Relaxed structures: CdIn2O4

One point defect at a time was put into CdIn2O4: O vacancy; H interstitial. The perfect cell has 28 atoms. Its lattice was held, and the atoms relaxed.

CdIn2O4 (Fd-3m), relaxed in PBE (Quantum ESPRESSO):
{"group": "Fd-3m", "origin": 2, "cell": {"a": 9.304}, "sites": [["Cd", "8a", 0.125, 0.125, 0.125], ["In", "16d", 0, 0, 0.5], ["O", "32e", 0.0133, 0.0133, 0.7367]]}

A neutral O vacancy in CdIn2O4 (Fd-3m), 28-atom cell, relaxed in PBE (Quantum ESPRESSO):
27
Lattice="0 4.6519 -4.6519 0 4.6519 4.6519 9.3039 0 0" pbc="T T T"
O 1.042 3.633 -3.59
In 8.122 3.507 -3.481
O 8.019 3.377 -1.275
O 1.332 5.987 -1.256
In 5.813 3.471 -1.181
In 3.519 5.795 -1.174
In 8.122 1.171 -1.145
O 1.042 1.062 -1.019
O 3.608 3.617 -1.035
O 5.7 5.686 -1.035
Cd 0.011 4.666 0.014
O 5.7 3.617 1.034
O 3.617 5.682 1.03
O 8.283 1.058 1.058
In 3.519 3.478 1.143
In 1.17 1.183 1.183
In 5.828 5.821 1.169
O 3.378 1.296 1.296
O 1.332 3.396 1.335
O 8.031 5.951 1.299
O 5.917 8.025 1.262
Cd 6.973 2.335 2.335
Cd 2.337 6.969 2.317
O 5.917 5.914 3.373
In 1.162 3.523 3.523
O 8.286 3.62 3.62
Cd 4.458 4.443 4.443

A neutral H interstitial in CdIn2O4 (Fd-3m), 28-atom cell, relaxed in PBE (Quantum ESPRESSO):
29
Lattice="0 4.6519 -4.6519 0 4.6519 4.6519 9.3039 0 0" pbc="T T T"
O 6 3.374 -3.373
O 5.996 1.345 -1.334
O 8.08 3.39 -1.301
O 1.332 5.955 -1.331
In 8.175 1.195 -1.18
In 5.888 3.529 -1.191
In 3.514 5.77 -1.195
O 3.656 3.595 -1.138
O 5.699 5.71 -1.064
O 3.374 8.035 -0.884
Cd 0.037 4.684 -0.018
H 3.038 7.951 0.05
Cd 4.905 0.203 0.115
O 8.306 1.043 1.022
In 3.504 3.493 1.009
O 5.681 3.619 1.023
O 3.63 5.658 1.025
O 1.11 8.243 0.972
In 1.199 1.137 1.129
In 5.847 5.831 1.133
In 8.194 8.142 1.152
O 3.415 1.363 1.306
O 1.358 3.369 1.261
O 8.052 5.947 1.268
Cd 6.991 2.329 2.288
Cd 2.321 6.921 2.325
In 1.05 3.473 3.396
O 8.224 3.632 3.594
O 1.06 5.658 3.594
